Relaxed structures: MgGa5

Films of MgGa5 with (110) faces were cut to different thicknesses. Each has the bulk's composition, and bare surfaces. Indices refer to the conventional cell of the ordered crystal (C2/m). On the cubic axes of the simpler crystal in which Mg and Ga aren't told apart, (110) is of the type {311}. The in-plane lattice was held at the bulk's, and all atoms relaxed.

The (110) surface of MgGa5 (C2/m), 3.7 Å film, relaxed in PBEsol:
6
Lattice="5.8674 0.0115 0 -1.6206 4.9694 0 0 0 15.4449" pbc="T T F"
Ga 1.569 0.366 6.455
Ga 4.138 0.505 6.848
Ga 1.31 3.358 7.722
Mg 4.244 3.364 7.722
Ga 0.103 1.242 8.597
Ga 2.671 1.38 8.99

The (110) surface of MgGa5 (C2/m), 7.3 Å film, relaxed in PBEsol:
12
Lattice="5.8674 0.0115 0 -1.6206 4.9694 0 0 0 19.1146" pbc="T T F"
Ga 1.203 1.11 6.998
Ga 4.247 0.818 7.211
Ga 1.046 3.72 7.242
Mg 4.107 3.489 7.348
Ga 2.731 1.676 9.307
Ga 0.207 0.848 9.474
Ga 2.409 4.251 9.641
Ga -0.115 3.423 9.808
Mg 4.377 1.622 11.766
Ga 1.57 1.38 11.873
Ga 4.237 4.293 11.904
Ga 1.413 3.989 12.117

The (110) surface of MgGa5 (C2/m), 14.7 Å film, relaxed in PBEsol:
24
Lattice="5.8674 0.0115 0 -1.6206 4.9694 0 0 0 26.454" pbc="T T F"
Ga 4.322 0.929 6.823
Ga 1.377 1.184 6.814
Mg 4.276 3.603 7.392
Ga 1.287 3.764 7.546
Ga 2.887 1.428 9.148
Ga 0 1.22 9.172
Ga -0.093 3.826 9.964
Ga 2.845 4.005 10.022
Ga 1.476 1.528 11.497
Mg 4.362 1.743 11.631
Ga 1.313 4.208 12.299
Ga 4.281 4.46 12.462
Ga 2.576 2.386 13.992
Ga -0.324 2.627 14.155
Mg 4.115 0.134 14.823
Ga 1.134 0.337 14.957
Ga 4.012 2.841 16.432
Ga 1.083 3.009 16.49
Ga 5.591 0.449 17.306
Ga 2.611 0.645 17.282
Ga -0.297 3.07 18.908
Mg 2.581 3.243 19.062
Ga 1.233 0.681 19.64
Ga 4.155 0.947 19.631
